Computed properties of MgZn3Se4 (Amm2)

MgZn3Se4 was modelled from MgSe (P42/mnm) by replacing 75% of the Mg by Zn in an ordered pattern.

Method
r2SCAN: meta-GGA DFT (our DFT code), gave the structure
HSE06: hybrid DFT (our DFT code), at the r2SCAN geometry
PBEsol: plane-wave DFT (our DFT code), relaxed for itself

Computing times, on virtual CPUs of a shared AMD EPYC server
Method | k-points | One run
r2SCAN (our DFT code) | 4×4×6 | 49 s on 1 CPU
PBEsol (our DFT code) | 4×4×6 | 39 s on 1 CPU
r2SCAN (our DFT code, second run) | 4×4×6 | 50 s on 1 CPU
HLE17 (VASP) | 4×4×6 | not given
HSE06 (our DFT code) | 2×2×4 | 65 s on 1 CPU
HSE12s (VASP) | 2×2×4 | not given
One run is the wall time to compute the 8-atom cell from scratch, at fixed geometry with those k-points, plus any analysis of its bands, orbitals and charges, which differs between methods.

Structure
The crystal is orthorhombic (Amm2). Its primitive cell in JSON:
{"lattice_angstrom": [[6.967, 0.0338, 0.0], [0.0338, 6.967, 0.0], [0.0, 0.0, 4.0817]], "species": ["Mg", "Zn", "Zn", "Zn", "Se", "Se", "Se", "Se"], "fractional": [[0.1725, 0.1725, 0.0], [0.8262, 0.8262, 0.0], [0.33, 0.674, 0.5], [0.674, 0.33, 0.5], [0.1853, 0.8024, 0.0], [0.8024, 0.1853, 0.0], [0.6894, 0.6894, 0.5], [0.3203, 0.3203, 0.5]]}

Properties
Band gap (eV): r2SCAN gives 2.15, HSE06 gives 2.67, PBEsol gives 1.53
Formation energy (eV/atom): r2SCAN gives −0.944, PBEsol gives −0.748
Volume per atom (Å³): r2SCAN gives 24.76, PBEsol gives 24.46
Bulk modulus (GPa): PBEsol gives 54
Harmonic-mean electron mass (m_e): r2SCAN gives 0.159, PBEsol gives 0.126
Harmonic-mean hole mass (m_e): r2SCAN gives 0.52, PBEsol gives 0.45

In r2SCAN the gap is direct; the valence edge is mainly Se p; the conduction edge is mainly Zn s and Se s.

Stability
At 0 K, r2SCAN finds a vibration that is very soft or unstable. Its r2SCAN energy of mixing from MgSe and ZnSe in the P42/mnm structure is +12 meV/atom.